Relaxed structures: Ge5SiC4

In Ge5SiC4, every Ge atom was replaced by Sn or Pb. Each began in the structure of Ge5SiC4, and the atoms and the lattice relaxed within its symmetry.

Ge5SiC4 (R3m), unstable to distortion according to a learned potential, relaxed in rev-vdW-DF2 (VASP):
{"group": "R3m", "cell": {"a": 2.918, "c": 56.408}, "sites": [["C", "3a", 0, 0, 0.1966], ["C", "3a", 0, 0, 0.2232], ["C", "3a", 0, 0, 0.4751], ["C", "3a", 0, 0, 0.8169], ["Ge", "3a", 0, 0, 0.0049], ["Ge", "3a", 0, 0, 0.0527], ["Ge", "3a", 0, 0, 0.4378], ["Ge", "3a", 0, 0, 0.5737], ["Ge", "3a", 0, 0, 0.6188], ["Si", "3a", 0, 0, 0.8503]]}

Sn5SiC4 (R3m), unstable to distortion according to a learned potential, relaxed in rev-vdW-DF2 (VASP):
{"group": "R3m", "cell": {"a": 3.126, "c": 61.324}, "sites": [["C", "3a", 0, 0, 0.1938], ["C", "3a", 0, 0, 0.2182], ["C", "3a", 0, 0, 0.4777], ["C", "3a", 0, 0, 0.8189], ["Si", "3a", 0, 0, 0.8495], ["Sn", "3a", 0, 0, 0.005], ["Sn", "3a", 0, 0, 0.0553], ["Sn", "3a", 0, 0, 0.44], ["Sn", "3a", 0, 0, 0.5712], ["Sn", "3a", 0, 0, 0.6204]]}

Pb5SiC4 (R3m), unstable to distortion according to a learned potential, relaxed in rev-vdW-DF2 (VASP):
{"group": "R3m", "cell": {"a": 3.187, "c": 65.621}, "sites": [["C", "3a", 0, 0, 0.1918], ["C", "3a", 0, 0, 0.2137], ["C", "3a", 0, 0, 0.4787], ["C", "3a", 0, 0, 0.8194], ["Pb", "3a", 0, 0, 0.0058], ["Pb", "3a", 0, 0, 0.0567], ["Pb", "3a", 0, 0, 0.4416], ["Pb", "3a", 0, 0, 0.5699], ["Pb", "3a", 0, 0, 0.6248], ["Si", "3a", 0, 0, 0.8478]]}
